Relaxed structures: LiNi2P2

In LiNi2P2, every Li atom was replaced by Ca or La. Each began in the structure of LiNi2P2, and the atoms and the lattice relaxed within its symmetry.

LiNi2P2 (I4/mmm), relaxed in PBEsol (VASP):
{"group": "I4/mmm", "cell": {"a": 3.728, "c": 9.092}, "sites": [["Li", "2a", 0, 0, 0], ["Ni", "4d", 0, 0.5, 0.25], ["P", "4e", 0, 0, 0.3814]]}

LiNi2P2 (I4/mmm), relaxed in LDA (Quantum ESPRESSO):
{"group": "I4/mmm", "cell": {"a": 3.693, "c": 9.029}, "sites": [["Li", "2a", 0, 0, 0], ["Ni", "4d", 0, 0.5, 0.25], ["P", "4e", 0, 0, 0.3814]]}

LaNi2P2 (I4/mmm), relaxed in LDA (Quantum ESPRESSO):
{"group": "I4/mmm", "cell": {"a": 3.934, "c": 9.44}, "sites": [["La", "2a", 0, 0, 0], ["Ni", "4d", 0, 0.5, 0.25], ["P", "4e", 0, 0, 0.3687]]}
